Relaxed structures: TiCu

In TiCu, every Ti atom was replaced by Zr, Mo or W. Each began in the structure of TiCu, and the atoms and the lattice relaxed within its symmetry.

TiCu (P4/nmm), relaxed in MS2 (VASP):
{"group": "P4/nmm", "origin": 2, "cell": {"a": 3.089, "c": 5.851}, "sites": [["Cu", "2c", 0.25, 0.25, 0.8944], ["Ti", "2c", 0.25, 0.25, 0.3534]]}

TiCu (P4/nmm), relaxed in PBE (SIESTA):
{"group": "P4/nmm", "origin": 2, "cell": {"a": 3.106, "c": 5.98}, "sites": [["Cu", "2c", 0.25, 0.25, 0.8901], ["Ti", "2c", 0.25, 0.25, 0.3558]]}

ZrCu (P4/nmm), relaxed in r2SCAN (VASP):
{"group": "P4/nmm", "origin": 2, "cell": {"a": 3.293, "c": 6.389}, "sites": [["Cu", "2c", 0.25, 0.25, 0.9049], ["Zr", "2c", 0.25, 0.25, 0.3396]]}

ZrCu (P4/nmm), relaxed in PBE (SIESTA):
{"group": "P4/nmm", "origin": 2, "cell": {"a": 3.29, "c": 6.47}, "sites": [["Cu", "2c", 0.25, 0.25, 0.9046], ["Zr", "2c", 0.25, 0.25, 0.3409]]}

MoCu (P4/nmm), unstable to distortion according to a learned potential, relaxed in r2SCAN (VASP):
{"group": "P4/nmm", "origin": 2, "cell": {"a": 3.172, "c": 5.534}, "sites": [["Cu", "2c", 0.25, 0.25, 0.8968], ["Mo", "2c", 0.25, 0.25, 0.3785]]}

WCu (P4/nmm), relaxed in r2SCAN (VASP):
{"group": "P4/nmm", "origin": 2, "cell": {"a": 3.187, "c": 5.535}, "sites": [["Cu", "2c", 0.25, 0.25, 0.8968], ["W", "2c", 0.25, 0.25, 0.3768]]}

WCu (P4/nmm), relaxed in MS2 (VASP):
{"group": "P4/nmm", "origin": 2, "cell": {"a": 3.158, "c": 5.474}, "sites": [["Cu", "2c", 0.25, 0.25, 0.8963], ["W", "2c", 0.25, 0.25, 0.377]]}

WCu (P4/nmm), held on the lattice of TiCu, relaxed in r2SCAN (VASP):
{"group": "P4/nmm", "origin": 2, "cell": {"a": 3.104, "c": 5.875}, "sites": [["Cu", "2c", 0.25, 0.25, 0.8971], ["W", "2c", 0.25, 0.25, 0.3783]]}

WCu (P4/nmm), held on the lattice of TiCu, relaxed in PBEsol (VASP):
{"group": "P4/nmm", "origin": 2, "cell": {"a": 3.076, "c": 5.843}, "sites": [["Cu", "2c", 0.25, 0.25, 0.898], ["W", "2c", 0.25, 0.25, 0.3764]]}

WCu (P4/nmm), held on the lattice of TiCu, relaxed in PBE (SIESTA):
{"group": "P4/nmm", "origin": 2, "cell": {"a": 3.106, "c": 5.98}, "sites": [["Cu", "2c", 0.25, 0.25, 0.8973], ["W", "2c", 0.25, 0.25, 0.3777]]}
